Relaxed structures: VNbO4

In VNbO4, one O atom in 16 (next to 2 Nb and 1 V) was replaced by N, F or S. All runs used one cell of 24 atoms, in which the atoms and the lattice relaxed.

VNbO4 (P2/c), spin-polarized, relaxed in PBEsol:
{"group": "P2/c", "cell": {"a": 4.6, "b": 5.568, "c": 4.98, "beta": 91.72}, "sites": [["Nb", "2e", 0, 0.1721, 0.75], ["O", "4g", 0.2295, 0.1199, 0.0885], ["O", "4g", 0.2706, 0.3798, 0.578], ["V", "2f", 0.5, 0.3542, 0.25]]}

VNbO4 (P2/c), spin-polarized, relaxed in r2SCAN:
{"group": "P2/c", "cell": {"a": 4.647, "b": 5.576, "c": 5.034, "beta": 91.86}, "sites": [["Nb", "2e", 0, 0.1834, 0.75], ["O", "4g", 0.2247, 0.1157, 0.0825], ["O", "4g", 0.2709, 0.3845, 0.5865], ["V", "2f", 0.5, 0.3412, 0.25]]}

VNbO4 (P2/c), spin-polarized, relaxed in PBEsol0:
{"group": "P2/c", "cell": {"a": 4.614, "b": 5.523, "c": 4.979, "beta": 91.55}, "sites": [["Nb", "2e", 0, 0.1819, 0.75], ["O", "4g", 0.223, 0.1147, 0.0815], ["O", "4g", 0.2705, 0.3841, 0.5865], ["V", "2f", 0.5, 0.3423, 0.25]]}

N substituting for O (next to 2 Nb and 1 V) in VNbO4 (P2/c), 1 in 16, spin-polarized, relaxed in HSE06:
24
Lattice="-4.5091 -0.0093 -5.0145 4.7646 0.0225 -4.9969 4.6177 -5.5648 0.0157" pbc="T T T"
V 2.532 -3.64 -8.749
Nb 0.196 -1.019 -8.747
O 3.796 -4.904 -7.89
O 3.589 -2.112 -7.932
O 1.423 -3.417 -7.065
O 1.208 -0.639 -7.073
Nb 4.8 -4.549 -6.237
V 2.477 -1.888 -6.24
O -1.12 -3.437 -5.439
O 3.507 -3.427 -5.397
O -0.886 -0.637 -5.415
O 3.751 -0.612 -5.393
N 1.216 -4.867 -4.552
O 5.775 -4.911 -4.582
O 6.002 -2.113 -4.564
O 1.38 -2.119 -4.542
V 2.28 -3.775 -3.833
Nb 0.081 -1.007 -3.762
O 3.642 -4.908 -2.907
O 3.463 -2.102 -2.913
O 1.309 -3.454 -2.09
O 1.075 -0.631 -2.094
Nb 4.642 -4.545 -1.273
V 2.344 -1.906 -1.261

N substituting for O (next to 2 Nb and 1 V) in VNbO4 (P2/c), 1 in 16, spin-polarized, relaxed in PBEsol:
24
Lattice="-4.4505 -0.018 -4.9581 4.7528 0.0068 -4.9856 4.5868 -5.5435 -0.0203" pbc="T T T"
V 2.547 -3.596 -8.727
Nb 0.227 -0.994 -8.717
O 3.774 -4.879 -7.911
O 3.585 -2.111 -7.854
O 1.465 -3.436 -7.089
O 1.25 -0.68 -6.996
Nb 4.794 -4.579 -6.244
V 2.476 -1.943 -6.227
O 3.517 -3.427 -5.364
O -0.883 -0.664 -5.411
O 3.696 -0.65 -5.439
O -1.092 -3.443 -5.35
O 5.787 -4.882 -4.553
O 1.408 -2.101 -4.575
O 5.977 -2.111 -4.615
N 1.216 -4.883 -4.494
V 2.334 -3.716 -3.803
Nb 0.105 -0.969 -3.726
O 3.624 -4.875 -2.957
O 3.422 -2.091 -2.852
O 1.325 -3.448 -2.125
O 1.117 -0.664 -2.045
V 2.346 -1.947 -1.251
Nb 4.654 -4.568 -1.243

N substituting for O (next to 2 Nb and 1 V) in VNbO4 (P2/c), 1 in 16, spin-polarized, relaxed in r2SCAN:
24
Lattice="-4.4941 -0.0102 -5.008 4.7919 0.0223 -5.0292 4.6234 -5.5671 -0.0043" pbc="T T T"
V 2.568 -3.651 -8.789
Nb 0.237 -1.03 -8.779
O 3.618 -2.125 -7.96
O 3.823 -4.902 -7.94
O 1.465 -3.414 -7.095
O 1.245 -0.642 -7.088
Nb 4.825 -4.54 -6.272
V 2.5 -1.881 -6.266
O -1.102 -3.435 -5.439
O 3.531 -3.417 -5.412
O -0.877 -0.635 -5.439
O 3.762 -0.62 -5.436
N 1.232 -4.881 -4.56
O 5.814 -4.91 -4.611
O 1.401 -2.116 -4.569
O 6.034 -2.127 -4.614
V 2.309 -3.767 -3.837
Nb 0.089 -1.017 -3.765
O 3.659 -4.911 -2.939
O 3.476 -2.11 -2.925
O 1.323 -3.452 -2.11
O 1.098 -0.638 -2.092
Nb 4.665 -4.536 -1.284
V 2.358 -1.904 -1.276

N substituting for O (next to 2 Nb and 1 V) in VNbO4 (P2/c), 1 in 16, spin-polarized, relaxed in PBEsol0:
24
Lattice="-4.4711 -0.0071 -4.9661 4.7469 0.0221 -4.9688 4.5913 -5.513 0.0066" pbc="T T T"
V 2.537 -3.607 -8.687
Nb 0.218 -1.013 -8.684
O 3.58 -2.097 -7.87
O 3.789 -4.861 -7.843
O 1.434 -3.377 -7.019
O 1.215 -0.628 -7.016
Nb 4.784 -4.499 -6.198
V 2.474 -1.867 -6.195
O -1.102 -3.395 -5.385
O 3.496 -3.387 -5.353
O -0.872 -0.623 -5.379
O 3.735 -0.602 -5.366
O 5.753 -4.868 -4.552
O 5.978 -2.102 -4.552
N 1.219 -4.832 -4.513
O 1.384 -2.1 -4.516
V 2.282 -3.735 -3.804
Nb 0.087 -1 -3.731
O 3.627 -4.865 -2.894
O 3.444 -2.094 -2.896
O 1.311 -3.418 -2.084
O 1.076 -0.623 -2.076
Nb 4.622 -4.496 -1.267
V 2.335 -1.888 -1.259

F substituting for O (next to 2 Nb and 1 V) in VNbO4 (P2/c), 1 in 16, spin-polarized, relaxed in HSE06:
24
Lattice="-4.5701 -0.0464 -5.0729 4.751 0.0007 -4.9852 4.6318 -5.6155 0.0174" pbc="T T T"
V 2.461 -3.749 -8.773
Nb 0.105 -1.082 -8.736
O 3.808 -4.98 -7.968
O 3.512 -2.189 -7.952
O 1.19 -0.664 -7.155
O 1.334 -3.568 -7.084
Nb 4.835 -4.632 -6.274
V 2.434 -2.031 -6.24
O -1.178 -3.534 -5.485
O 3.57 -3.479 -5.504
O -0.962 -0.679 -5.432
O 3.778 -0.608 -5.329
F 1.179 -5.019 -4.692
O 5.751 -4.986 -4.586
O 1.274 -2.131 -4.635
O 5.989 -2.14 -4.499
V 2.409 -3.59 -3.829
Nb 0.02 -1.056 -3.796
O 3.616 -4.99 -2.924
O 3.453 -2.128 -2.865
O 1.299 -3.449 -2.065
O 1.024 -0.675 -2.101
Nb 4.539 -4.653 -1.365
V 2.312 -1.922 -1.2

F substituting for O (next to 2 Nb and 1 V) in VNbO4 (P2/c), 1 in 16, spin-polarized, relaxed in PBEsol:
24
Lattice="-4.4843 -0.0266 -5.0077 4.7361 0.0131 -4.9882 4.5861 -5.5911 0.0016" pbc="T T T"
V 2.515 -3.609 -8.733
Nb 0.121 -1.023 -8.675
O 3.775 -4.94 -7.946
O 3.574 -2.121 -7.894
O 1.392 -3.483 -7.066
O 1.249 -0.661 -7.092
V 2.479 -2.02 -6.262
Nb 4.809 -4.633 -6.242
O -1.112 -3.525 -5.374
O 3.524 -3.471 -5.399
O -0.914 -0.675 -5.433
O 3.721 -0.636 -5.39
F 1.206 -4.955 -4.605
O 1.361 -2.136 -4.634
O 5.765 -4.931 -4.545
O 5.933 -2.091 -4.55
V 2.412 -3.537 -3.772
Nb 0.098 -0.995 -3.791
O 3.567 -4.929 -2.985
O 3.41 -2.152 -2.824
O 1.297 -3.461 -2.12
O 1.071 -0.649 -2.036
Nb 4.519 -4.652 -1.39
V 2.282 -1.973 -1.173

F substituting for O (next to 2 Nb and 1 V) in VNbO4 (P2/c), 1 in 16, spin-polarized, relaxed in r2SCAN:
24
Lattice="-4.5464 -0.0466 -5.0627 4.7689 0.0009 -5.0136 4.6287 -5.6166 -0.0018" pbc="T T T"
V 2.488 -3.75 -8.802
Nb 0.146 -1.087 -8.758
O 3.818 -4.979 -7.997
O 3.548 -2.201 -7.965
O 1.226 -0.654 -7.162
O 1.36 -3.553 -7.097
Nb 4.861 -4.632 -6.313
V 2.463 -2.031 -6.255
O -1.158 -3.528 -5.484
O 3.586 -3.496 -5.474
O -0.944 -0.681 -5.457
O 3.792 -0.607 -5.366
F 1.207 -5.009 -4.689
O 5.784 -4.988 -4.609
O 1.3 -2.16 -4.632
O 6.011 -2.144 -4.542
V 2.427 -3.584 -3.845
Nb 0.028 -1.061 -3.802
O 3.599 -4.983 -2.972
O 3.459 -2.149 -2.893
O 1.317 -3.447 -2.117
O 1.042 -0.669 -2.099
Nb 4.537 -4.641 -1.389
V 2.318 -1.913 -1.221

F substituting for O (next to 2 Nb and 1 V) in VNbO4 (P2/c), 1 in 16, spin-polarized, relaxed in PBEsol0:
24
Lattice="-4.5214 -0.0422 -5.0242 4.7267 -0.0044 -4.9611 4.601 -5.566 0.0047" pbc="T T T"
V 2.466 -3.717 -8.716
Nb 0.128 -1.079 -8.676
O 3.799 -4.941 -7.925
O 3.504 -2.181 -7.899
O 1.21 -0.657 -7.103
O 1.348 -3.527 -7.038
Nb 4.808 -4.59 -6.239
V 2.435 -2.007 -6.208
O 3.558 -3.438 -5.465
O -1.152 -3.493 -5.432
O -0.939 -0.667 -5.399
O 3.752 -0.61 -5.312
F 1.181 -4.982 -4.661
O 5.727 -4.946 -4.556
O 1.285 -2.111 -4.621
O 5.959 -2.129 -4.486
V 2.398 -3.565 -3.8
Nb 0.042 -1.05 -3.763
O 3.595 -4.959 -2.923
O 3.436 -2.12 -2.843
O 1.297 -3.411 -2.056
O 1.029 -0.665 -2.082
Nb 4.506 -4.605 -1.367
V 2.304 -1.904 -1.196

S substituting for O (next to 2 Nb and 1 V) in VNbO4 (P2/c), 1 in 16, spin-polarized, relaxed in HSE06:
24
Lattice="-4.7253 -0.1071 -5.1425 4.8152 0.2365 -4.9643 4.5622 -5.4662 0.1552" pbc="T T T"
V 2.329 -3.523 -8.774
Nb -0.217 -0.947 -8.84
O 3.434 -1.954 -7.97
O 3.641 -4.731 -7.869
O 1.202 -3.294 -7.096
O 1.082 -0.562 -7.123
V 2.358 -1.794 -6.258
Nb 4.865 -4.379 -6.151
O -0.891 -0.654 -5.455
O -1.36 -3.443 -5.447
O 3.44 -3.265 -5.387
O 3.654 -0.509 -5.324
S 1.253 -5.146 -4.704
O 5.726 -4.713 -4.521
O 1.29 -2.058 -4.548
O 5.907 -2.021 -4.408
Nb -0.116 -1.05 -3.792
V 2.386 -3.409 -3.655
O 3.538 -4.79 -2.869
O 3.377 -1.956 -2.684
O 0.937 -0.573 -2.198
O 1.194 -3.377 -2.013
Nb 4.588 -4.291 -1.333
V 2.207 -1.603 -1.001

S substituting for O (next to 2 Nb and 1 V) in VNbO4 (P2/c), 1 in 16, spin-polarized, relaxed in PBEsol:
24
Lattice="-4.6533 -0.0531 -5.0602 4.8163 0.1567 -4.954 4.6046 -5.4659 0.1075" pbc="T T T"
Nb -0.136 -0.945 -8.76
V 2.382 -3.489 -8.648
O 3.481 -1.978 -7.898
O 3.723 -4.732 -7.831
O 1.158 -0.618 -7.095
O 1.257 -3.335 -7.028
V 2.42 -1.888 -6.25
Nb 4.952 -4.428 -6.168
O -0.853 -0.642 -5.463
O 3.563 -3.273 -5.378
O 3.672 -0.52 -5.4
O -1.325 -3.38 -5.303
S 1.39 -5.106 -4.654
O 1.359 -2.049 -4.601
O 5.815 -4.764 -4.474
O 5.908 -2.103 -4.434
Nb -0.014 -1.005 -3.77
V 2.484 -3.361 -3.705
O 3.614 -4.779 -2.936
O 3.362 -1.968 -2.63
O 0.979 -0.634 -2.139
O 1.301 -3.354 -2.048
Nb 4.502 -4.373 -1.28
V 2.219 -1.624 -0.989

S substituting for O (next to 2 Nb and 1 V) in VNbO4 (P2/c), 1 in 16, spin-polarized, relaxed in r2SCAN:
24
Lattice="-4.7116 -0.1029 -5.1278 4.8384 0.2212 -4.9842 4.578 -5.4764 0.1326" pbc="T T T"
V 2.348 -3.553 -8.796
Nb -0.185 -0.959 -8.85
O 3.452 -1.99 -7.974
O 3.675 -4.746 -7.884
O 1.237 -3.3 -7.096
O 1.124 -0.577 -7.127
V 2.382 -1.809 -6.268
Nb 4.898 -4.393 -6.184
O -0.864 -0.646 -5.474
O -1.341 -3.433 -5.436
O 3.486 -3.268 -5.384
O 3.674 -0.507 -5.367
S 1.288 -5.153 -4.705
O 1.314 -2.065 -4.568
O 5.783 -4.73 -4.537
O 5.944 -2.046 -4.436
Nb -0.105 -1.07 -3.786
V 2.415 -3.418 -3.683
O 3.552 -4.806 -2.908
O 3.396 -1.967 -2.686
O 0.952 -0.584 -2.203
O 1.219 -3.373 -2.044
Nb 4.589 -4.297 -1.347
V 2.224 -1.606 -1.008

S substituting for O (next to 2 Nb and 1 V) in VNbO4 (P2/c), 1 in 16, spin-polarized, relaxed in PBEsol0:
24
Lattice="-4.6794 -0.0917 -5.0836 4.7914 0.1938 -4.9283 4.5606 -5.4205 0.1296" pbc="T T T"
Nb -0.169 -0.973 -8.768
V 2.345 -3.527 -8.683
O 3.429 -1.967 -7.902
O 3.662 -4.707 -7.809
O 1.092 -0.581 -7.082
O 1.218 -3.286 -7.028
V 2.362 -1.79 -6.226
Nb 4.842 -4.363 -6.117
O -1.332 -3.383 -5.378
O -0.865 -0.636 -5.43
O 3.456 -3.233 -5.34
O 3.669 -0.48 -5.321
S 1.311 -5.108 -4.673
O 5.714 -4.726 -4.492
O 1.314 -2.051 -4.528
O 5.868 -2.067 -4.387
Nb -0.076 -1.041 -3.768
V 2.401 -3.384 -3.629
O 3.544 -4.759 -2.87
O 3.366 -1.946 -2.651
O 0.948 -0.581 -2.185
O 1.221 -3.332 -2.009
Nb 4.545 -4.285 -1.309
V 2.206 -1.615 -1.004
